Relaxed structures: Mn3ReO6

Films of Mn3ReO6 with (010) faces were cut to different thicknesses. Each has the bulk's composition, and bare surfaces. The in-plane lattice was held at the bulk's, and all atoms relaxed.

Mn3ReO6 (P21/c), spin-polarized, not the ground state, relaxed in PBEsol (doubtful):
{"group": "P2_1/c", "cell": {"a": 5.091, "b": 5.225, "c": 8.973, "beta": 124.26}, "sites": [["Mn", "2a", 0, 0, 0], ["Mn", "4e", 0.2642, 0.0506, 0.755], ["O", "4e", 0.1237, 0.0594, 0.2479], ["O", "4e", 0.2412, 0.6921, 0.0652], ["O", "4e", 0.3745, 0.1826, 0.0611], ["Re", "2d", 0.5, 0, 0.5]]}

The (010) surface of Mn3ReO6 (P21/c), 5.2 Å film, spin-polarized, not the ground state, relaxed in r2SCAN:
20
Lattice="5.1302 0.0105 0 -0.0203 7.4508 0 0 0 17.6178" pbc="T T F"
O 1.766 0.063 5.622
O 0.6 3.907 6.96
O 3.091 5.58 7.159
Re 2.422 7.38 7.163
O 4.261 0.36 7.434
Mn 5.12 2.133 7.376
Mn 2.461 3.759 7.558
Mn 5.049 5.615 7.656
O 1.992 1.727 7.819
O 1.354 6.788 8.622
O 3.929 3.068 8.995
O 4.546 5.457 9.799
Mn 2.494 1.885 9.962
Mn 5.036 0.039 10.059
O 1.686 4.08 10.184
Mn 2.545 5.853 10.242
O 0.536 1.849 10.459
Re 4.997 3.66 10.454
O 3.175 0.187 10.657
O 4.321 3.794 11.996

The (010) surface of Mn3ReO6 (P21/c), 5.2 Å film, spin-polarized, not the ground state, relaxed in PBEsol:
20
Lattice="5.0912 -0.0012 0 -0.037 7.4155 0 0 0 17.6178" pbc="T T F"
O 1.777 0.007 5.614
O 0.651 3.915 7.015
Re 2.36 7.336 7.184
O 3.04 5.499 7.27
Mn 5.067 2.111 7.406
O 4.247 0.325 7.466
Mn 5.007 5.603 7.639
Mn 2.402 3.74 7.689
O 1.968 1.752 7.784
O 1.298 6.784 8.694
O 3.862 3.075 8.924
O 4.495 5.459 9.834
Mn 4.966 0.031 9.929
Mn 2.48 1.895 9.978
O 1.683 4.033 10.152
Mn 2.503 5.819 10.212
O 0.513 1.792 10.348
Re 4.924 3.628 10.434
O 3.215 0.207 10.602
O 4.304 3.714 12.004

The (010) surface of Mn3ReO6 (P21/c), 7.8 Å film, spin-polarized, not the ground state, relaxed in r2SCAN (doubtful):
30
Lattice="5.1302 0.0105 0 -0.0203 7.4508 0 0 0 20.2306" pbc="T T F"
O 1.462 7.023 6.008
O 0.993 3.824 6.433
Mn 0.109 5.574 6.654
Mn 0.14 2.102 7.119
O 3.295 5.406 7.099
O 4.37 0.295 7.315
Mn 2.561 3.666 7.438
Re 2.567 7.247 7.376
O 2.079 1.711 7.661
O 4.121 3.135 8.456
O 1.854 6.937 9.048
O 1.613 4.094 9.18
Mn 2.547 1.995 9.82
O 4.567 5.598 9.947
Mn 0 0 10.115
Re -0.01 3.725 10.115
O 0.543 1.863 10.283
Mn 2.563 5.466 10.411
O 3.497 3.367 11.051
O 3.256 0.524 11.183
O 0.989 4.326 11.775
O 3.031 5.75 12.57
Mn 2.548 3.795 12.792
Re 2.543 0.215 12.854
O 0.74 7.166 12.916
O 1.815 2.055 13.132
Mn 4.97 5.359 13.112
Mn 5.001 1.887 13.577
O 4.117 3.638 13.798
O 3.647 0.439 14.223

The (010) surface of Mn3ReO6 (P21/c), 7.8 Å film, spin-polarized, not the ground state, relaxed in PBEsol (doubtful):
30
Lattice="5.0912 -0.0012 0 -0.037 7.4155 0 0 0 20.2306" pbc="T T F"
O 1.398 6.931 6.066
O 0.948 3.762 6.49
Mn 0.132 5.524 6.673
O 3.313 5.391 7.131
Mn 0.13 2.106 7.225
O 4.325 0.357 7.403
Re 2.52 7.197 7.433
Mn 2.542 3.658 7.474
O 2.029 1.685 7.702
O 4.099 3.129 8.463
O 1.792 6.877 9.102
O 1.622 4.087 9.188
Mn 2.498 1.982 9.83
O 4.523 5.576 9.964
Mn 0 0 10.115
Re -0.019 3.708 10.115
O 0.531 1.839 10.267
Mn 2.556 5.433 10.401
O 3.433 3.328 11.042
O 3.262 0.537 11.128
O 0.955 4.285 11.768
O 3.025 5.729 12.528
Re 2.534 0.217 12.798
Mn 2.512 3.756 12.757
O 0.73 7.057 12.827
Mn 4.924 5.308 13.006
O 1.742 2.024 13.099
Mn 4.922 1.89 13.558
O 4.106 3.652 13.741
O 3.656 0.483 14.165

The (010) surface of Mn3ReO6 (P21/c), 10.5 Å film, spin-polarized, not the ground state, relaxed in r2SCAN (doubtful):
40
Lattice="5.1302 0.0105 0 -0.0203 7.4508 0 0 0 22.8434" pbc="T T F"
O 1.872 0.145 5.69
O 0.982 3.879 6.658
O 3.192 5.531 7.057
Mn 0.167 2.122 7.201
Re 2.541 7.361 7.215
O 4.338 0.394 7.533
Mn 2.556 3.739 7.559
Mn 5.111 5.33 7.692
O 2.078 1.736 7.928
O 4.197 3.305 8.468
O 1.41 6.689 8.55
O 1.714 3.99 9.46
O 4.344 5.609 9.713
Mn 4.978 0.088 9.863
Mn 2.389 2.184 10.051
Re 4.989 3.799 10.265
Mn 2.391 5.76 10.293
O 0.482 1.883 10.465
O 3.074 0.509 10.653
O 3.445 3.119 11.324
O 0.869 6.839 11.52
O 0.499 4.23 12.19
O 3.037 5.614 12.378
Re 2.434 0.068 12.578
Mn 4.967 2.039 12.551
Mn 4.944 5.915 12.792
Mn 2.403 3.809 12.981
O 1.789 1.878 13.13
O 4.29 0.27 13.383
O 3.985 2.969 14.293
O 1.622 7.026 14.375
O 4.633 5.466 14.915
Mn 2.556 1.599 15.151
Mn 0.001 0.008 15.285
O 1.762 4.115 15.31
Re 5.116 3.641 15.628
Mn 2.722 5.852 15.642
O 0.637 1.8 15.786
O 3.557 0.159 16.185
O 4.427 3.876 17.154
